Tetragonal Sr4Ir4Ga2SiGe from first principles

This crystal was derived from Sr2Ir2GaGe (P4mm) by replacing 50% of the Ge by Si in an ordered pattern.

r2SCAN: meta-GGA DFT (VASP), gave the structure
HSE06: hybrid DFT (VASP), at the r2SCAN geometry
PBEsol: plane-wave DFT (VASP), relaxed for itself
PET-OMat-S: machine-learned potential, relaxed for itself

Computing times, on virtual CPUs of a shared Intel Xeon server
Method | k-points | One run
r2SCAN (VASP) | 6×6×6 | not given
r2SCAN (GPAW) | 6×6×6 | 8.1 min on 8 CPUs
PBEsol (VASP) | 6×6×6 | not given
SCAN (VASP) | 6×6×6 | not given
HSE06 (VASP) | 6×6×6 | not given
PET-OMat-S | n/a | under 1 s on 1 CPU
One run is the wall time to compute the 12-atom cell from scratch, at fixed geometry with those k-points, plus any analysis of its bands, orbitals and charges, which differs between methods. HSE06 (VASP) takes its exact exchange from every second k-point along each axis.

HSE06 tends to make a metal's bands too wide and its moments too large, so a GGA is often nearer to measurement. The density of states is a broadened average over interpolated bands, and can be 20% or more from the value at the Fermi level itself.

The crystal is tetragonal (I4mm). Its primitive cell in POSCAR format:
Sr4Ir4Ga2SiGe
1.0
-4.2766 4.2766 0
-4.2766 -4.2766 0
4.2766 0 7.6521
Ga Si Ge Sr Ir
2 1 1 4 4
Direct
0.2542 0.2542 0.5085
0.7542 0.7542 0.5085
0.4148 0.9148 0.8295
0.9265 0.4265 0.8529
0.9981 0.9981 0.9963
0.4981 0.4981 0.9963
0.1832 0.6832 0.3665
0.6843 0.1843 0.3687
0.0947 0.0921 0.6868
0.5921 0.5947 0.6868
0.5921 0.0921 0.6868
0.0947 0.5947 0.6868

Property | r2SCAN | HSE06 | PBEsol | PET-OMat-S
Formation energy (eV/atom) | −0.688 | n/a | −0.603 | −0.594
Volume per atom (Å³) | 23.33 | n/a | 22.61 | 23.79
Bulk modulus (GPa) | n/a | n/a | n/a | 41
Density of states within 0.4 eV of E_F (states/eV per atom) | 0.45 | 0.39 | 0.48 | n/a

It has no band gap in r2SCAN. It has none in HSE06 either.

At 0 K, PET-OMat-S finds no imaginary vibration in a supercell of 48 atoms.